Triclinic InGa2Al3Sb4P2 from first principles

This crystal was built from InGa2Al3As6 (R3; itself made from AlAs by substitution) by replacing As by Sb, then replacing 33.3% of the Sb by P in an ordered pattern.

How was it computed?
r2SCAN: meta-GGA DFT (VASP), gave the structure
HSE06: hybrid DFT (VASP), at the r2SCAN geometry

Computing times, on virtual CPUs of a shared Intel Xeon server
Method | k-points | One run
r2SCAN (VASP) | 4×4×4 | 3.6 min on 4 CPUs
mBJ (VASP) | 4×4×4 | 10 min on 2 CPUs
HSE12s (VASP) | 2×2×2 | 2.6 min on 16 CPUs
HSE06 (VASP) | 2×2×2 | 98 s on 16 CPUs
One run is the wall time to compute the 12-atom cell from scratch, at fixed geometry with those k-points, plus any analysis of its bands, orbitals and charges, which differs between methods.

Spin-orbit coupling is left out of the properties listed below, though the crystal holds Sb. The formation energy's elemental references include orthorhombic P.

What does the calculation predict?
Band gap (eV): r2SCAN gives 0.90, HSE06 gives 1.25
Formation energy (eV/atom): r2SCAN gives −0.305
Volume per atom (Å³): r2SCAN gives 26.75
Harmonic-mean electron mass (m_e): r2SCAN gives 0.101

In r2SCAN the gap is direct. The machine-learned potential PET-OMAD-S+D3(BJ) disagrees on the formation energy, giving −0.122 eV/atom. Local-orbital vdW-DF2 in the program SIESTA disagrees on the band gap, giving 0.52 eV.

What is known of its stability?
At 0 K, the machine-learned potential PET-OMAD-S+D3(BJ) finds no imaginary vibration at the zone centre. Its r2SCAN energy of mixing from InGa2Al3Sb6 and InGa2Al3P6 in the R3 structure is +47 meV/atom.

Where are the atoms?
data_InGa2Al3Sb4P2
_symmetry_space_group_name_H-M 'P1'
_symmetry_Int_Tables_number 1
_cell_length_a 7.299
_cell_length_b 7.301
_cell_length_c 8.09
_cell_angle_alpha 90
_cell_angle_beta 116.44
_cell_angle_gamma 119.81
loop_
_atom_site_label
_atom_site_fract_x
_atom_site_fract_y
_atom_site_fract_z
Al1 0.3377 0.3639 0.0207
Al2 0.6365 0.9688 0.982
Al3 0.0294 0.6782 0.9984
Ga1 0.3439 0.1446 0.5224
Ga2 0.6333 0.831 0.4797
Sb1 0.0822 0.1923 0.6391
Sb2 0.7352 0.3676 0.0959
P1 0.4368 0.8828 0.6308
Sb3 0.0869 0.0425 0.1407
Sb4 0.7357 0.5436 0.6186
P2 0.4154 0.7168 0.1223
In1 0.0231 0.5159 0.4934